Monoclinic Rb2Fe3ZrF12 from first principles

The starting structure is that of Cs2Cu3ZrF12 (R-3m), with Cu replaced by Fe, and Cs replaced by Rb.

VASP relaxed the atoms and the lattice in PBE+U, with PBE PAW potentials (F, Fe_pv, Rb_sv, Zr_sv), a 520 eV cutoff, Gaussian smearing of 0.05 eV, U = 5.3 eV on Fe d and 4×4×4 k-points along the computed cell's own vectors. r2SCAN was run once at that geometry, with no U, from the same starting spins. The spins are collinear and spin–orbit coupling is left out, so no moment has an orbital part. An atom's moment is the part within a sphere round it, so the atoms' moments needn't add up to the cell's. In a test, such moments on V to Ni lay typically 0.2 to 0.4 μB from measured ordered moments. In a test, a search of spin orders like the one below ended with antiparallel spins for three in four known antiferromagnets, and with parallel ones for seven in eight ferromagnets.

Computing times, on virtual CPUs of a shared server
Method | k-points | Work | Runs | Total CPU time
PBE+U (VASP) | 4×4×4 | 1 cell of 18 atoms, relaxed | 5 | 12 h
r2SCAN (VASP) | 4×4×4 | 1 cell of 18 atoms, fixed geometry | 1 | 4.9 h
A total includes any relaxation, mostly from another method's geometry, and further runs for band edges, spin states, other properties or references, whose cells and meshes can differ.

The relaxed crystal lies within 0.1 Å of the higher symmetry R-3m. In a test of crystals so near a higher symmetry, about one in twenty had stopped over 1 meV per atom short of its minimum. The PBE+U formation energy is against the pure elements, each relaxed by the same method but with no U on Fe. It includes the fitted corrections of Wang et al. (2021) that the Materials Project uses: −0.462 eV for each F and −2.256 eV for each Fe. In a test on known compounds, such values lay typically 0.05 eV per atom from measured enthalpies, and over 0.18 in one case of ten. It doesn't show whether the crystal is stable against other compounds.

The crystal is monoclinic (C2/m). Its 18-atom cell in JSON:
{"lattice_angstrom": [[3.7641, 2.1681, 6.6218], [-3.7641, 2.1681, 6.6218], [0.0, -4.3352, 6.6214]], "species": ["F", "F", "F", "F", "F", "F", "F", "F", "F", "F", "F", "F", "Fe", "Fe", "Fe", "Rb", "Rb", "Zr"], "fractional": [[0.4292, 0.4292, 0.8146], [0.8142, 0.4296, 0.4288], [0.4296, 0.8142, 0.4288], [0.5704, 0.1858, 0.5712], [0.5708, 0.5708, 0.1854], [0.1858, 0.5704, 0.5712], [0.5839, 0.1756, 0.1758], [0.1744, 0.1744, 0.586], [0.1756, 0.5839, 0.1758], [0.8244, 0.4161, 0.8242], [0.4161, 0.8244, 0.8242], [0.8256, 0.8256, 0.414], [0.0, 0.5, 0.5], [0.5, 0.0, 0.5], [0.5, 0.5, 0.0], [0.9053, 0.9053, 0.906], [0.0947, 0.0947, 0.094], [0.5, 0.5, 0.5]]}

Spin moments in μB, in the same order of atoms:
PBE+U: −0.01 0.01 0.01 0.01 −0.01 0.01 0.00 0.04 0.00 0.00 0.00 0.04 3.78 3.78 −3.78 0.00 0.00 0.00
r2SCAN: −0.02 0.02 0.02 0.02 −0.02 0.02 0.00 0.07 0.00 0.00 0.00 0.07 3.70 3.70 −3.69 0.00 0.00 0.00

Net spin moment of the 18-atom cell: PBE+U gives 4.00 μB, r2SCAN gives 4.04 μB
Formation energy: PBE+U gives −3.126 eV/atom
Volume: PBE+U gives 18.01 Å³ per atom

In PBE+U the state given has antiparallel spins that don't cancel, and a gap at the computed k-points. Its spins started with sizes of 5 μB on Fe. The crystal was first relaxed from a start with parallel spins, and one other pattern of signs was then tried at that geometry. That lay 7 meV per atom of Fe below the first state, so it was relaxed in its turn and is the one given. The first had parallel spins, with a net moment of 12.00 μB for this cell. So small a difference leaves the true order open. The relaxation kept the symmetry of the atoms and their starting spins. Any distortions of under 0.02 Å were then averaged out. The crystal started in the space group R-3m and ended in C2/m. That change may belong to this one state at 0 K, and need not be seen in a sample.